Relaxed structures: LaCr2Si2C

One point defect at a time was put into LaCr2Si2C: Si-on-Cr antisite; La vacancy; O interstitial. The perfect cell has 24 atoms. Its lattice was held, and the atoms relaxed.

LaCr2Si2C (P4/mmm), relaxed in r2SCAN:
{"group": "P4/mmm", "cell": {"a": 4.001, "c": 5.433}, "sites": [["C", "1b", 0, 0, 0.5], ["Cr", "2e", 0, 0.5, 0.5], ["La", "1a", 0, 0, 0], ["Si", "2h", 0.5, 0.5, 0.2401]]}

A neutral Si-on-Cr antisite in LaCr2Si2C (P4/mmm), 24-atom cell, spin-polarized, relaxed in r2SCAN:
{"group": "Immm", "cell": {"a": 8.002, "b": 8.002, "c": 10.866}, "sites": [["C", "4e", 0.2497, 0, 0], ["C", "4f", 0.247, 0.5, 0], ["Cr", "2a", 0, 0, 0], ["Cr", "2b", 0, 0.5, 0.5], ["Cr", "2d", 0, 0.5, 0], ["Cr", "8n", 0.2498, 0.251, 0], ["La", "8m", 0.2462, 0, 0.2518], ["Si", "2c", 0, 0, 0.5], ["Si", "8l", 0, 0.2496, 0.1336], ["Si", "8l", 0, 0.2565, 0.3604]]}

A neutral Si-on-Cr antisite in LaCr2Si2C (P4/mmm), 24-atom cell, spin-polarized, relaxed in PBEsol:
{"group": "Immm", "cell": {"a": 7.933, "b": 7.933, "c": 10.769}, "sites": [["C", "4e", 0.249, 0, 0], ["C", "4f", 0.2454, 0.5, 0], ["Cr", "2a", 0, 0, 0], ["Cr", "2b", 0, 0.5, 0.5], ["Cr", "2d", 0, 0.5, 0], ["Cr", "8n", 0.247, 0.2531, 0], ["La", "8m", 0.2476, 0, 0.2517], ["Si", "2c", 0, 0, 0.5], ["Si", "8l", 0, 0.2498, 0.1319], ["Si", "8l", 0, 0.256, 0.3663]]}

A neutral La vacancy in LaCr2Si2C (P4/mmm), 24-atom cell, spin-polarized, relaxed in r2SCAN:
{"group": "I4/mmm", "cell": {"a": 8.002, "c": 10.866}, "sites": [["C", "4d", 0, 0.5, 0.25], ["C", "4e", 0, 0, 0.2502], ["Cr", "16n", 0, 0.2492, 0.2509], ["La", "2b", 0, 0, 0.5], ["La", "4c", 0, 0.5, 0], ["Si", "16m", 0.2427, 0.2427, 0.1128]]}

A neutral La vacancy in LaCr2Si2C (P4/mmm), 24-atom cell, spin-polarized, relaxed in PBEsol:
{"group": "I4/mmm", "cell": {"a": 7.933, "c": 10.769}, "sites": [["C", "4d", 0, 0.5, 0.25], ["C", "4e", 0, 0, 0.2485], ["Cr", "16n", 0, 0.2485, 0.2524], ["La", "2b", 0, 0, 0.5], ["La", "4c", 0, 0.5, 0], ["Si", "16m", 0.2428, 0.2428, 0.1164]]}

A neutral O interstitial in LaCr2Si2C (P4/mmm), 24-atom cell, spin-polarized, relaxed in r2SCAN:
25
Lattice="4.0009 4.0009 5.4332 -4.0009 4.0009 -5.4332 -4.0009 4.0009 5.4332" pbc="T T T"
C -3.988 4.085 -2.746
Si -1.964 2.08 -1.254
Si -5.981 6.081 -1.297
Si -1.952 6.081 -1.293
La -3.962 4.142 -0.046
Si -5.996 6.081 1.206
Si -1.971 6.081 1.219
Si -1.835 2.08 1.265
Cr 0.042 2.08 2.724
C -3.999 4.082 2.68
Cr -1.988 4.072 2.668
C 0.013 4.077 2.687
Cr -4.001 6.081 2.652
Cr -0.004 6.081 2.688
Cr -5.997 8.046 2.707
C -3.999 8.081 2.68
Cr -1.988 8.091 2.668
Si -2.071 6.081 4.073
La 0.039 4.02 5.387
La -3.972 4.077 5.393
La -3.972 8.086 5.393
O -0.423 6.081 6.274
Si -2.091 6.081 6.611
Cr -1.996 8.118 8.14
Cr 0.043 6.081 8.153

A neutral O interstitial in LaCr2Si2C (P4/mmm), 24-atom cell, spin-polarized, relaxed in PBEsol:
25
Lattice="3.9666 3.9666 5.3843 -3.9666 3.9666 -5.3843 -3.9666 3.9666 5.3843" pbc="T T T"
C -3.956 4.046 -2.715
Si -1.962 2.063 -1.301
Si -5.943 6.029 -1.305
Si -1.905 6.029 -1.325
La -3.927 4.13 -0.042
Si -1.85 2.063 1.28
Si -5.962 6.029 1.257
Si -1.953 6.029 1.264
C -3.978 4.05 2.64
Cr -1.966 4.048 2.649
Cr -3.98 6.029 2.636
C -3.978 8.009 2.64
Cr -1.966 8.01 2.649
Cr 0.03 2.063 2.711
C 0.011 4.046 2.67
Cr 0.002 6.029 2.669
Cr -5.955 7.994 2.679
Si -2.048 6.029 4.009
La -3.942 4.048 5.343
La 0.039 3.961 5.342
La -3.942 8.011 5.343
O -0.361 6.029 6.175
Si -2.036 6.029 6.606
Cr 0.05 6.029 8.06
Cr -1.988 8.031 8.063
